Crystal record: Ga7P6As (Cm)

Ga7P6As was derived from In7P6As (Cm; itself made from InP by substitution) by replacing In by Ga.

How was it computed?
The geometry is from PBEsol (420 eV cutoff) under symmetry constraints. Single-point runs followed with the hybrid PBE0. Values from the machine-learned potential PET-MAD-S 1.6 follow a separate relaxation.

Computing times, on virtual CPUs of a shared Intel Xeon (Granite Rapids) server
Method | k-points | One run
PBEsol | 6×6×3 | 3.8 min on 1 CPU
r2SCAN+D3(BJ)-ATM | 6×6×3 | 2.6 min on 1 CPU
PBE0 | 3×3×2 | 5 min on 2 CPUs
PET-MAD-S 1.6 | n/a | under 1 s on 1 CPU
One run is the wall time to compute the 14-atom cell from scratch, at fixed geometry with those k-points, plus any analysis of its bands, orbitals and charges, which differs between methods.

The PBE0 k-mesh misses a band edge, which was reached by a step of 0.42 eV along the PBEsol bands. The formation energy's elemental references include orthorhombic P.

Where are the atoms?
The crystal is monoclinic (Cm). Its primitive cell in extended XYZ format, in Å:
14
Lattice="0 -3.8704 0 -8.4224 1.9352 -0.0016 3.5446 0 -8.7818" pbc="T T T"
P -0.452 -1.935 -7.812
P -7.065 0 -0.311
P -4.911 -1.935 -2.825
P 0.449 -1.935 -4.111
P -2.678 0 -5.339
P -5.745 -1.935 -6.578
As -1.769 0 -1.57
Ga -4.824 -1.935 -8.743
Ga -3.177 -1.935 -1.235
Ga -6.229 0 -2.522
Ga -0.872 0 -3.831
Ga -3.991 -1.935 -5
Ga 1.353 -1.935 -6.288
Ga -1.771 0 -7.515

What does the calculation predict?
Property | Method and value
Band gap (eV) | PBEsol gives 1.39, PBE0 gives 2.88
Formation energy (eV/atom) | PBEsol gives −0.393, PET-MAD-S 1.6 gives −0.506
Volume per atom (Å³) | PBEsol gives 20.45, PET-MAD-S 1.6 gives 20.56
Bulk modulus (GPa) | PBEsol gives 83, PET-MAD-S 1.6 gives 76

In PBEsol the gap is indirect; the valence edge is mainly P p and As p. The tight-binding model GFN1-xTB disagrees on the volume per atom, giving 22.70 Å³.

What is known of its stability?
At 0 K, PBEsol finds no imaginary vibration at the zone centre.